Relaxed structures: Nb3GaC2

In Nb3GaC2, every Nb atom was replaced by Mo or W. Each began in the structure of Nb3GaC2, and the atoms and the lattice relaxed within its symmetry.

Nb3GaC2 (P63/mmc), relaxed in PBEsol:
{"group": "P6_3/mmc", "cell": {"a": 3.1, "c": 18.858}, "sites": [["C", "4f", "1/3", "2/3", 0.5697], ["Ga", "2b", 0, 0, 0.25], ["Nb", "2a", 0, 0, 0], ["Nb", "4f", "1/3", "2/3", 0.1345]]}

Nb3GaC2 (P63/mmc), relaxed in HSE03:
{"group": "P6_3/mmc", "cell": {"a": 3.104, "c": 18.973}, "sites": [["C", "4f", "1/3", "2/3", 0.5692], ["Ga", "2b", 0, 0, 0.25], ["Nb", "2a", 0, 0, 0], ["Nb", "4f", "1/3", "2/3", 0.1339]]}

Nb3GaC2 (P63/mmc), relaxed in HSE06:
{"group": "P6_3/mmc", "cell": {"a": 3.1, "c": 18.978}, "sites": [["C", "4f", "1/3", "2/3", 0.5691], ["Ga", "2b", 0, 0, 0.25], ["Nb", "2a", 0, 0, 0], ["Nb", "4f", "1/3", "2/3", 0.134]]}

Mo3GaC2 (P63/mmc), relaxed in HSE03:
{"group": "P6_3/mmc", "cell": {"a": 3.05, "c": 18.189}, "sites": [["C", "4f", "1/3", "2/3", 0.5707], ["Ga", "2b", 0, 0, 0.25], ["Mo", "2a", 0, 0, 0], ["Mo", "4f", "1/3", "2/3", 0.1308]]}

W3GaC2 (P63/mmc), relaxed in HSE03:
{"group": "P6_3/mmc", "cell": {"a": 3.056, "c": 18.271}, "sites": [["C", "4f", "1/3", "2/3", 0.57], ["Ga", "2b", 0, 0, 0.25], ["W", "2a", 0, 0, 0], ["W", "4f", "1/3", "2/3", 0.1315]]}

Mo3GaC2 (P63/mmc), held on the lattice of Nb3GaC2, relaxed in r2SCAN:
{"group": "P6_3/mmc", "cell": {"a": 3.122, "c": 18.966}, "sites": [["C", "4f", "1/3", "2/3", 0.57], ["Ga", "2b", 0, 0, 0.25], ["Mo", "2a", 0, 0, 0], ["Mo", "4f", "1/3", "2/3", 0.1281]]}

Mo3GaC2 (P63/mmc), held on the lattice of Nb3GaC2, relaxed in PBEsol:
{"group": "P6_3/mmc", "cell": {"a": 3.1, "c": 18.859}, "sites": [["C", "4f", "1/3", "2/3", 0.5696], ["Ga", "2b", 0, 0, 0.25], ["Mo", "2a", 0, 0, 0], ["Mo", "4f", "1/3", "2/3", 0.1282]]}

Mo3GaC2 (P63/mmc), held on the lattice of Nb3GaC2, relaxed in HSE03:
{"group": "P6_3/mmc", "cell": {"a": 3.104, "c": 18.969}, "sites": [["C", "4f", "1/3", "2/3", 0.5694], ["Ga", "2b", 0, 0, 0.25], ["Mo", "2a", 0, 0, 0], ["Mo", "4f", "1/3", "2/3", 0.1267]]}

Mo3GaC2 (P63/mmc), held on the lattice of Nb3GaC2, relaxed in HSE06:
{"group": "P6_3/mmc", "cell": {"a": 3.1, "c": 18.973}, "sites": [["C", "4f", "1/3", "2/3", 0.5693], ["Ga", "2b", 0, 0, 0.25], ["Mo", "2a", 0, 0, 0], ["Mo", "4f", "1/3", "2/3", 0.1268]]}
